Relaxed structures: TiNbC2

In TiNbC2, one Nb atom in 7 was replaced by Mo, Hf or Ta. All runs used one cell of 28 atoms, in which the atoms and the lattice relaxed.

TiNbC2 (R-3m), relaxed in rSCAN (GPAW):
{"group": "R-3m", "cell": {"a": 3.113, "c": 15.21}, "sites": [["C", "6c", 0, 0, 0.2517], ["Nb", "3b", 0, 0, 0.5], ["Ti", "3a", 0, 0, 0]]}

Mo substituting for Nb in TiNbC2 (R-3m), 1 in 7, relaxed in PBEsol (VASP):
{"group": "R-3", "cell": {"a": 8.165, "c": 15.124}, "sites": [["C", "6c", 0, 0, 0.2521], ["C", "18f", 0.0468, 0.236, 0.4148], ["C", "18f", 0.0473, 0.2383, 0.9185], ["Mo", "3b", 0, 0, 0.5], ["Nb", "18f", 0.0484, 0.2395, 0.1667], ["Ti", "3a", 0, 0, 0], ["Ti", "18f", 0.0466, 0.2376, 0.6667]]}

Hf substituting for Nb in TiNbC2 (R-3m), 1 in 7, relaxed in PBEsol (VASP):
{"group": "R-3", "cell": {"a": 8.219, "c": 15.15}, "sites": [["C", "6c", 0, 0, 0.2479], ["C", "18f", 0.0476, 0.8098, 0.4188], ["C", "18f", 0.0486, 0.807, 0.9141], ["Hf", "3a", 0, 0, 0], ["Nb", "18f", 0.0474, 0.8102, 0.667], ["Ti", "3b", 0, 0, 0.5], ["Ti", "18f", 0.0492, 0.8107, 0.1666]]}

Ta substituting for Nb in TiNbC2 (R-3m), 1 in 7, relaxed in PBEsol (VASP):
{"group": "R-3", "cell": {"a": 8.195, "c": 15.12}, "sites": [["C", "6c", 0, 0, 0.248], ["C", "18f", 0.0475, 0.8101, 0.9149], ["C", "18f", 0.0478, 0.8097, 0.4188], ["Nb", "18f", 0.0476, 0.8099, 0.6667], ["Ta", "3a", 0, 0, 0], ["Ti", "3b", 0, 0, 0.5], ["Ti", "18f", 0.0477, 0.8094, 0.1668]]}

Ta substituting for Nb in TiNbC2 (R-3m), 1 in 7, relaxed in rSCAN (GPAW):
{"group": "R-3", "cell": {"a": 8.236, "c": 15.209}, "sites": [["C", "6c", 0, 0, 0.2517], ["C", "18f", 0.0474, 0.2371, 0.4153], ["C", "18f", 0.0479, 0.2382, 0.9184], ["Nb", "18f", 0.0476, 0.2377, 0.1667], ["Ta", "3b", 0, 0, 0.5], ["Ti", "3a", 0, 0, 0], ["Ti", "18f", 0.0477, 0.2382, 0.6668]]}
